Relaxed structures: GaAlNP

One point defect at a time was put into strained GaAlNP: P-on-N antisite; P vacancy. The perfect cell has 32 atoms. Its lattice was held, and the atoms relaxed.

GaAlNP (Pmm2), under -0.5% of biaxial strain in the (001) plane ({001} on the underlying tetragonal axes), relaxed in PBE (VASP):
{"group": "Pmm2", "cell": {"a": 3.492, "b": 3.555, "c": 4.974}, "sites": [["Al", "1d", 0.5, 0.5, 0.4476], ["Ga", "1a", 0, 0, 0.043], ["N", "1b", 0, 0.5, 0.2636], ["P", "1c", 0.5, 0, 0.7458]]}

A neutral P-on-N antisite in GaAlNP (Pmm2), under -0.5% of biaxial strain in the (001) plane ({001} on the underlying tetragonal axes), 32-atom cell, relaxed in PBE (VASP):
{"group": "Fmm2", "cell": {"a": 13.969, "b": 14.22, "c": 9.949}, "sites": [["Al", "8d", 0.1197, 0, 0.8994], ["Al", "8d", 0.149, 0, 0.3839], ["Al", "16e", 0.1257, 0.2487, 0.904], ["Ga", "8c", 0, 0.1206, 0.1055], ["Ga", "8c", 0, 0.1418, 0.6151], ["Ga", "16e", 0.2495, 0.1266, 0.1013], ["N", "4a", 0, 0, 0.9951], ["N", "8b", 0.25, 0.25, 0.493], ["N", "8c", 0, 0.2429, 0.9954], ["N", "8d", 0.2401, 0, 0.9944], ["P", "4a", 0, 0, 0.4924], ["P", "16e", 0.1265, 0.1285, 0.25], ["P", "16e", 0.1274, 0.1262, 0.7543]]}

A neutral P vacancy in GaAlNP (Pmm2), under -0.5% of biaxial strain in the (001) plane ({001} on the underlying tetragonal axes), 32-atom cell, relaxed in PBE (VASP):
{"group": "Fmm2", "cell": {"a": 13.969, "b": 14.22, "c": 9.949}, "sites": [["Al", "8c", 0, 0.1012, 0.4139], ["Al", "8c", 0, 0.1326, 0.894], ["Al", "16e", 0.2489, 0.1237, 0.4023], ["Ga", "8d", 0.0948, 0, 0.0962], ["Ga", "8d", 0.1337, 0, 0.6112], ["Ga", "16e", 0.1242, 0.2487, 0.1004], ["N", "16e", 0.1242, 0.128, 0.9862], ["N", "16e", 0.1267, 0.1242, 0.4996], ["P", "4a", 0, 0, 0.7522], ["P", "8b", 0.25, 0.25, 0.2523], ["P", "8c", 0, 0.2305, 0.2551], ["P", "8d", 0.2287, 0, 0.2482]]}
